Relaxed structures: Sc2Cu2Bi

Films of Sc2Cu2Bi with (101) faces were cut to different thicknesses. Each has the bulk's composition, and bare surfaces. Indices refer to the conventional cell of the ordered crystal (P4/mbm). The in-plane lattice was held at the bulk's, and all atoms relaxed.

Sc2Cu2Bi (P4/mbm), relaxed in PBEsol:
{"group": "P4/mbm", "cell": {"a": 6.946, "c": 3.824}, "sites": [["Bi", "2b", 0, 0, 0.5], ["Cu", "4h", 0.1213, 0.3787, 0.5], ["Sc", "4g", 0.1651, 0.6651, 0]]}

The (101) surface of Sc2Cu2Bi (P4/mbm), 5.0 Å film, relaxed in r2SCAN:
15
Lattice="6.9644 0 0 0 7.9834 0 0 0 17.4556" pbc="T T F"
Bi 6.959 7.07 6.686
Sc 5.727 1.898 6.827
Cu 2.603 6.193 6.827
Cu 4.342 7.648 7.552
Sc 1.027 4.259 7.827
Sc 4.727 5.103 8.222
Cu 0.831 1.325 8.305
Bi 3.482 2.135 8.728
Cu 6.134 2.945 9.151
Sc 2.237 7.15 9.234
Sc 5.937 0.011 9.628
Cu 2.622 4.605 9.904
Sc 1.237 2.372 10.629
Cu 4.361 6.06 10.629
Bi 0.006 5.183 10.77

The (101) surface of Sc2Cu2Bi (P4/mbm), 5.0 Å film, relaxed in PBEsol:
15
Lattice="6.9461 0 0 0 7.9292 0 0 0 17.4556" pbc="T T F"
Bi 0.001 7.002 6.713
Sc 5.706 1.858 6.845
Cu 2.605 6.129 6.85
Cu 4.327 7.591 7.57
Sc 1.014 4.232 7.84
Sc 4.725 5.061 8.235
Cu 0.836 1.328 8.289
Bi 3.473 2.12 8.728
Cu 6.11 2.913 9.167
Sc 2.221 7.109 9.221
Sc 5.932 0.009 9.615
Cu 2.619 4.579 9.886
Sc 1.24 2.383 10.61
Cu 4.341 6.041 10.605
Bi 6.945 5.168 10.743

The (101) surface of Sc2Cu2Bi (P4/mbm), 6.7 Å film, relaxed in r2SCAN:
20
Lattice="6.9644 0 0 0 7.9834 0 0 0 19.1305" pbc="T T F"
Sc 5.856 1.778 6.771
Bi 6.961 6.961 6.815
Cu 2.624 6.203 6.881
Cu 4.395 7.609 7.612
Sc 1.084 4.241 7.939
Bi 3.353 2.144 8.288
Sc 4.729 5.085 8.283
Cu 0.836 1.262 8.351
Cu 6.134 2.885 9.036
Sc 2.333 7.169 9.315
Sc 5.815 0.164 9.816
Cu 2.652 4.448 10.094
Sc 1.247 2.248 10.848
Bi 6.835 5.189 10.842
Cu 4.318 6.071 10.779
Sc 4.566 3.093 11.191
Cu 0.913 7.707 11.518
Cu 6.106 1.13 12.249
Bi 3.479 0.373 12.315
Sc 2.374 5.556 12.359

The (101) surface of Sc2Cu2Bi (P4/mbm), 6.7 Å film, relaxed in PBEsol:
20
Lattice="6.9461 0 0 0 7.9292 0 0 0 19.1305" pbc="T T F"
Sc 5.818 1.761 6.808
Cu 2.63 6.113 6.929
Bi 0.012 6.909 6.866
Cu 4.381 7.552 7.619
Sc 1.062 4.194 7.939
Bi 3.346 2.134 8.337
Sc 4.74 5.041 8.298
Cu 0.83 1.255 8.354
Cu 6.118 2.848 9.086
Sc 2.32 7.127 9.315
Sc 5.793 0.156 9.816
Cu 2.645 4.436 10.045
Sc 1.267 2.243 10.832
Bi 6.82 5.15 10.794
Cu 4.303 6.029 10.776
Sc 4.535 3.09 11.191
Cu 0.908 7.661 11.511
Cu 6.104 1.17 12.201
Bi 3.485 0.374 12.264
Sc 2.345 5.522 12.323

The (101) surface of Sc2Cu2Bi (P4/mbm), 8.4 Å film, relaxed in r2SCAN:
25
Lattice="6.9644 0 0 0 7.9834 0 0 0 20.8054" pbc="T T F"
Bi 6.891 6.968 6.722
Sc 5.73 1.711 6.802
Cu 2.564 6.3 6.868
Sc 1.069 4.207 7.759
Cu 4.37 7.565 7.769
Sc 4.651 5.029 8.173
Cu 0.801 1.231 8.305
Bi 3.329 2.14 8.484
Cu 6.116 2.863 9.044
Sc 2.258 7.117 9.361
Sc 5.812 0.208 9.922
Cu 2.66 4.394 10.084
Bi 0 5.198 10.403
Cu 4.305 6.003 10.722
Sc 1.152 2.205 10.884
Sc 4.707 3.28 11.445
Cu 0.848 7.534 11.761
Bi 3.636 0.274 12.321
Cu 6.164 1.182 12.5
Sc 2.313 5.368 12.633
Cu 2.595 2.832 13.037
Sc 5.896 6.19 13.046
Cu 4.401 4.096 13.938
Sc 1.234 0.702 14.003
Bi 0.073 3.429 14.084

The (101) surface of Sc2Cu2Bi (P4/mbm), 8.4 Å film, relaxed in PBEsol:
25
Lattice="6.9461 0 0 0 7.9292 0 0 0 20.8054" pbc="T T F"
Sc 5.698 1.69 6.846
Bi 6.886 6.905 6.804
Cu 2.57 6.206 6.911
Sc 1.076 4.151 7.805
Cu 4.358 7.49 7.798
Sc 4.647 4.962 8.203
Cu 0.8 1.209 8.323
Bi 3.33 2.098 8.541
Cu 6.107 2.827 9.083
Sc 2.246 7.063 9.369
Sc 5.788 0.202 9.926
Cu 2.651 4.357 10.098
Bi 0 5.163 10.403
Cu 4.295 5.969 10.707
Sc 1.158 2.195 10.88
Sc 4.7 3.263 11.436
Cu 0.839 7.499 11.723
Bi 3.616 0.299 12.265
Cu 6.146 1.187 12.483
Sc 2.299 5.364 12.603
Cu 2.588 2.836 13.008
Sc 5.87 6.175 13.001
Cu 4.376 4.12 13.895
Sc 1.248 0.707 13.96
Bi 0.06 3.421 14.001

The (101) surface of Sc2Cu2Bi (P4/mbm), 10.0 Å film, relaxed in r2SCAN:
30
Lattice="6.9644 0 0 0 7.9834 0 0 0 22.4803" pbc="T T F"
Sc 5.832 1.74 6.795
Cu 2.611 6.233 6.836
Bi 6.943 6.956 6.755
Cu 4.392 7.572 7.657
Sc 1.059 4.161 7.766
Sc 4.691 5.02 8.206
Cu 0.855 1.266 8.329
Bi 3.356 2.155 8.347
Cu 6.118 2.835 9.11
Sc 2.281 7.081 9.277
Sc 5.868 0.153 9.835
Cu 2.68 4.391 10.015
Bi 0.021 5.167 10.513
Cu 4.336 5.947 10.758
Sc 1.191 2.195 10.944
Sc 4.673 3.281 11.536
Cu 0.854 7.513 11.722
Bi 3.503 0.309 11.967
Cu 6.162 1.086 12.465
Sc 2.386 5.324 12.645
Sc 5.763 6.379 13.203
Cu 2.636 2.641 13.37
Bi 6.838 3.322 14.133
Cu 4.337 4.211 14.152
Sc 1.209 0.456 14.274
Sc 4.541 1.315 14.714
Cu 0.91 5.888 14.824
Cu 6.093 7.227 15.644
Sc 2.35 3.736 15.685
Bi 3.461 6.504 15.725

The (101) surface of Sc2Cu2Bi (P4/mbm), 10.0 Å film, relaxed in PBEsol:
30
Lattice="6.9461 0 0 0 7.9292 0 0 0 22.4803" pbc="T T F"
Bi 6.939 6.868 6.839
Sc 5.792 1.689 6.855
Cu 2.615 6.101 6.907
Cu 4.378 7.475 7.702
Sc 1.048 4.082 7.829
Sc 4.693 4.936 8.258
Cu 0.848 1.225 8.357
Bi 3.354 2.098 8.438
Cu 6.1 2.768 9.183
Sc 2.27 7.012 9.305
Sc 5.852 0.114 9.85
Cu 2.666 4.343 10.044
Bi 0.02 5.125 10.53
Cu 4.323 5.905 10.759
Sc 1.197 2.176 10.949
Sc 4.67 3.263 11.531
Cu 0.85 7.463 11.722
Bi 3.493 0.315 11.951
Cu 6.139 1.096 12.436
Sc 2.379 5.326 12.63
Sc 5.743 6.356 13.176
Cu 2.627 2.671 13.298
Bi 6.827 3.342 14.043
Cu 4.321 4.215 14.123
Sc 1.22 0.504 14.222
Sc 4.521 1.357 14.651
Cu 0.905 5.894 14.779
Sc 2.319 3.75 15.625
Bi 3.466 6.5 15.641
Cu 6.088 7.267 15.573
